Sn15C (Amm2)

Sn15C was derived from Ge15C (Amm2; itself made from Ge by substitution) by replacing Ge by Sn.

VASP relaxed the cell in PBE, with PBE PAW potentials (C, Sn_d), a 520 eV cutoff, Gaussian smearing of 0.1 eV. A copy was also relaxed with the machine-learned potential SevenNet-0.

Computing times, on virtual CPUs of a shared server
Method | k-points | One run
PBE (VASP) | 7×3×3 | not given
SCAN (GPAW) | 7×3×3 | 14 min on 8 CPUs
SevenNet-0 | n/a | under 1 s on 1 CPU
One run is the wall time to compute the 16-atom cell from scratch, at fixed geometry with those k-points, plus any analysis of its bands, orbitals and charges, which differs between methods.

The density of states is a broadened average over interpolated bands, and can be 20% or more from the value at the Fermi level itself. The formation energy's elemental references include diamond-cubic C.

Orthorhombic, Amm2 (No. 38), with a = 4.583 Å, b = 18.178 Å, c = 12.895 Å
C 2b (1/2, 0, 0.8758)
Sn 2a (0, 0, 0.9546), 4e (1/2, 0.3976, 0.2775), 4d (0, 0.3828, 0.1443), 4d (0, 0.2584, 0.0081), 4e (1/2, 0.2518, 0.3761), 2a (0, 0, 0.4999), 2b (1/2, 0, 0.3705), 4e (1/2, 0.1259, 0.2375), 4d (0, 0.1188, 0.1061)

Property | PBE | SevenNet-0
Formation energy (eV/atom) | 0.198 | 0.217
Volume per atom (Å³) | 33.57 | 33.77
Density of states within 0.4 eV of E_F (states/eV per atom) | 0.19 | n/a

It has no band gap in PBE, and the states at the Fermi level are mainly Sn p. The tight-binding model GFN1-xTB has no result, as it relaxes the crystal to another structure.

At 0 K, SevenNet-0 finds almost no stiffness against one strain. In PBE it is unstable against its elements.